Relaxed structures: In2PSb

One point defect at a time was put into In2PSb: P-on-In antisite (next to 3 P and 1 Sb); Sb vacancy; P interstitial. The perfect cell has 28 atoms. Its lattice was held, and the atoms relaxed.

A neutral P-on-In antisite (next to 3 P and 1 Sb) in In2PSb (R3m), 28-atom cell, relaxed in PBEsol (VASP):
{"group": "R3", "cell": {"a": 11.585, "c": 21.578}, "sites": [["In", "3a", 0, 0, 0.4919], ["In", "9b", 0.0442, 0.8076, 0.673], ["In", "9b", 0.0465, 0.8115, 0.1545], ["In", "9b", 0.1409, 0.4292, 0.0074], ["In", "9b", 0.1428, 0.429, 0.4964], ["P", "3a", 0, 0, 0.0096], ["P", "3a", 0, 0, 0.3744], ["P", "9b", 0.0474, 0.8134, 0.036], ["P", "9b", 0.1435, 0.4325, 0.3771], ["Sb", "3a", 0, 0, 0.8875], ["Sb", "9b", 0.0429, 0.8057, 0.5417], ["Sb", "9b", 0.1447, 0.4319, 0.8761]]}

A neutral Sb vacancy in In2PSb (R3m), 28-atom cell, relaxed in PBEsol (VASP):
{"group": "R3", "cell": {"a": 11.585, "c": 21.578}, "sites": [["In", "3a", 0, 0, 0.4582], ["In", "3a", 0, 0, 0.9193], ["In", "9b", 0.0489, 0.8126, 0.0977], ["In", "9b", 0.062, 0.8149, 0.5913], ["In", "9b", 0.138, 0.4271, 0.4351], ["In", "9b", 0.1755, 0.0315, 0.254], ["P", "3a", 0, 0, 0.8005], ["P", "9b", 0.0484, 0.8074, 0.4711], ["P", "9b", 0.1484, 0.4337, 0.8029], ["Sb", "9b", 0.0713, 0.8157, 0.9669], ["Sb", "9b", 0.1398, 0.4087, 0.3033]]}

A neutral P interstitial in In2PSb (R3m), 28-atom cell, relaxed in PBEsol (VASP):
29
Lattice="-2.1894 6.3202 -7.1928 4.3788 5.0561 7.1928 6.5681 -1.264 -7.1928" pbc="T T T"
Sb 6.604 6.29 -9.807
Sb 4.38 2.543 -9.702
Sb 2.172 6.234 -9.742
P 6.907 2.321 -7.444
In 6.526 6.12 -6.999
In 4.054 2.52 -6.91
In 2.164 6.346 -6.936
In 8.649 9.845 -6.924
P 4.294 5.017 -6.21
P 0.012 5.107 -6.164
P 6.499 8.634 -6.216
P 5.982 0.881 -6.12
In 6.547 1.181 -3.653
In 4.376 5.04 -3.683
In 6.564 8.764 -3.688
In 2.196 1.228 -3.604
In 0.052 4.998 -3.626
In 8.761 5.089 -3.605
In 2.266 8.857 -3.588
Sb 6.565 3.743 -2.618
Sb 2.231 3.743 -2.473
Sb 4.406 7.529 -2.505
In 6.661 3.749 0.212
In 4.403 7.7 0.297
In 2.686 4.085 0.402
P 4.556 2.51 1.062
P 6.395 6.236 1.057
P 2.28 6.523 1.059
Sb 4.365 5.06 4.676
